Relaxed structures: Au2CuSn3

In Au2CuSn3, every Cu atom was replaced by Pd or Ag. Each began in the structure of Au2CuSn3, and the atoms and the lattice relaxed within its symmetry.

Au2AgSn3 (P-3m1), held on the lattice of Au2CuSn3, relaxed in PBEsol:
{"group": "P-3m1", "cell": {"a": 4.268, "c": 16.004}, "sites": [["Ag", "2c", 0, 0, 0.1662], ["Au", "1a", 0, 0, 0], ["Au", "1b", 0, 0, 0.5], ["Au", "2c", 0, 0, 0.3321], ["Sn", "2d", "1/3", "2/3", 0.0812], ["Sn", "2d", "1/3", "2/3", 0.4157], ["Sn", "2d", "1/3", "2/3", 0.7488]]}
